Gd2PbSe4 (I-42d)

The starting structure is that of Ce2PbSe4 (I-42d), with Ce replaced by Gd.

Method
VASP relaxed the atoms and the lattice in PBE+U, with PBE PAW potentials (Se, Gd, Pb_d), a 520 eV cutoff, Gaussian smearing of 0.05 eV, U = 6 eV on Gd f and 4×4×4 k-points along the computed cell's own vectors. The spins are collinear and spin–orbit coupling is left out, so no moment has an orbital part. An atom's moment is the part within a sphere round it, so the atoms' moments needn't add up to the cell's. In a test, a search of spin orders like the one below ended with antiparallel spins for three in four known antiferromagnets, and with parallel ones for seven in eight ferromagnets.

Computing times, on virtual CPUs of a shared server
Method | k-points | Work | Runs | Total CPU time
PBE+U (VASP) | 4×4×4 | 1 cell of 14 atoms, relaxed | 7 | 30 h
A total includes any relaxation, mostly from another method's geometry, and further runs for band edges, spin states, other properties or references, whose cells and meshes can differ.

The PBE+U formation energy is against the pure elements, each relaxed by the same method. It includes the fitted corrections of Wang et al. (2021) that the Materials Project uses: −0.472 eV for each Se. In a test on known compounds, such values lay typically 0.05 eV per atom from measured enthalpies, and over 0.18 in one case of ten. It doesn't show whether the crystal is stable against other compounds.

Results
Property | Method and value
Net spin moment of the 14-atom cell | PBE+U gives 0.00 μB
Formation energy | PBE+U gives −1.705 eV/atom
Volume | PBE+U gives 25.67 Å³ per atom

In PBE+U the state given has antiparallel spins that cancel, and a gap at the computed k-points. Its spins started with sizes of 7 μB on Gd. The crystal was first relaxed from a start with parallel spins, and two other patterns of signs were then tried at that geometry. The lower lay 2 meV per atom of Gd below the first state, so it was relaxed in its turn and is the one given. The first had parallel spins, with a net moment of 28.00 μB for this cell. So small a difference leaves the true order open. The relaxation kept the symmetry of the atoms and their starting spins. Any distortions of under 0.02 Å were then averaged out.

Structure
The crystal is tetragonal (I-42d). Its 14-atom cell in fractional coordinates:
a, b, c = 7.758, 7.758, 7.758 Å; α, β, γ = 109.33°, 109.33°, 109.76°
Se 0.111 0.3643 0.5997
Se 0.1143 0.361 0.0997
Se 0.639 0.7387 0.7533
Se 0.2613 0.0146 0.9003
Se 0.4887 0.889 0.2533
Se 0.7646 0.5113 0.4003
Se 0.6357 0.2354 0.7467
Se 0.9854 0.8857 0.2467
Gd 0.375 0.257 0.382
Gd 0.743 0.125 0.118
Gd 0.875 0.993 0.618
Gd 0.007 0.625 0.882
Pb 0.25 0.75 0.5
Pb 0.5 0.5 0

Spin moments in μB, in the same order of atoms:
PBE+U: 0.00 0.00 0.00 0.00 0.00 0.00 0.00 0.00 6.88 −6.88 6.88 −6.88 0.00 0.00